Relaxed structures: YHfCoNi

A uniaxial stress strained YHfCoNi along [100]. Positive strain is tensile. Indices refer to the conventional cell of the ordered crystal (Pmc21). The atoms and the rest of the lattice relaxed, so that the only stress is the imposed one.

YHfCoNi (Pmc21), +0.8% uniaxial strain along [100], relaxed in PBE (Quantum ESPRESSO):
{"group": "Pmc2_1", "cell": {"a": 4.258, "b": 5.125, "c": 6.54}, "sites": [["Co", "2a", 0, 0.3664, 0.0357], ["Hf", "2a", 0, 0.116, 0.6818], ["Ni", "2b", 0.5, 0.0984, 0.9618], ["Y", "2b", 0.5, 0.3904, 0.3207]]}

YHfCoNi (Pmc21), +1.6% uniaxial strain along [100], relaxed in PBE (Quantum ESPRESSO):
{"group": "Pmc2_1", "cell": {"a": 4.292, "b": 5.108, "c": 6.508}, "sites": [["Co", "2a", 0, 0.3681, 0.0359], ["Hf", "2a", 0, 0.1158, 0.6816], ["Ni", "2b", 0.5, 0.0976, 0.962], ["Y", "2b", 0.5, 0.391, 0.3205]]}

YHfCoNi (Pmc21), +2.4% uniaxial strain along [100], relaxed in PBE (Quantum ESPRESSO):
{"group": "Pmc2_1", "cell": {"a": 4.326, "b": 5.094, "c": 6.478}, "sites": [["Co", "2a", 0, 0.3698, 0.0361], ["Hf", "2a", 0, 0.1155, 0.6815], ["Ni", "2b", 0.5, 0.0969, 0.9621], ["Y", "2b", 0.5, 0.3916, 0.3203]]}

YHfCoNi (Pmc21), +2.4% uniaxial strain along [100], other dimensions held, relaxed in PBE (Quantum ESPRESSO):
{"group": "Pmc2_1", "cell": {"a": 4.326, "b": 5.139, "c": 6.569}, "sites": [["Co", "2a", 0, 0.3634, 0.0349], ["Hf", "2a", 0, 0.1159, 0.6823], ["Ni", "2b", 0.5, 0.0981, 0.9625], ["Y", "2b", 0.5, 0.3907, 0.3203]]}
